Relaxed structures: LiInBr2I2

Biaxial strain was applied to LiInBr2I2 in the (100) plane. Positive strain is tensile. Indices refer to the conventional cell of the ordered crystal (P2/m). The atoms and the rest of the lattice relaxed, so that the only stress is the imposed one.

LiInBr2I2 (P2/m), -1% biaxial strain in the (100) plane, relaxed in PBE+D3(BJ) (GPAW):
{"group": "P2/m", "cell": {"a": 6.672, "b": 4.045, "c": 6.789, "beta": 96.83}, "sites": [["Br", "2n", 0.2162, 0.5, 0.1939], ["I", "2m", 0.2748, 0, 0.6971], ["In", "1f", 0, 0.5, 0.5], ["Li", "1a", 0, 0, 0]]}

LiInBr2I2 (P2/m), +1% biaxial strain in the (100) plane, relaxed in PBE+D3(BJ) (GPAW):
{"group": "P2/m", "cell": {"a": 6.606, "b": 4.127, "c": 6.926, "beta": 97.18}, "sites": [["Br", "2n", 0.2143, 0.5, 0.1972], ["I", "2m", 0.2738, 0, 0.6951], ["In", "1f", 0, 0.5, 0.5], ["Li", "1a", 0, 0, 0]]}

LiInBr2I2 (P2/m), +2% biaxial strain in the (100) plane, relaxed in PBE+D3(BJ) (GPAW):
{"group": "P2/m", "cell": {"a": 6.574, "b": 4.168, "c": 6.995, "beta": 97.47}, "sites": [["Br", "2n", 0.2132, 0.5, 0.1991], ["I", "2m", 0.2735, 0, 0.6943], ["In", "1f", 0, 0.5, 0.5], ["Li", "1a", 0, 0, 0]]}

LiInBr2I2 (P2/m), +2% biaxial strain in the (100) plane, other dimensions held, relaxed in PBE+D3(BJ) (GPAW):
{"group": "P2/m", "cell": {"a": 6.642, "b": 4.168, "c": 6.995, "beta": 97.18}, "sites": [["Br", "2n", 0.2115, 0.5, 0.1987], ["I", "2m", 0.2712, 0, 0.6932], ["In", "1f", 0, 0.5, 0.5], ["Li", "1a", 0, 0, 0]]}
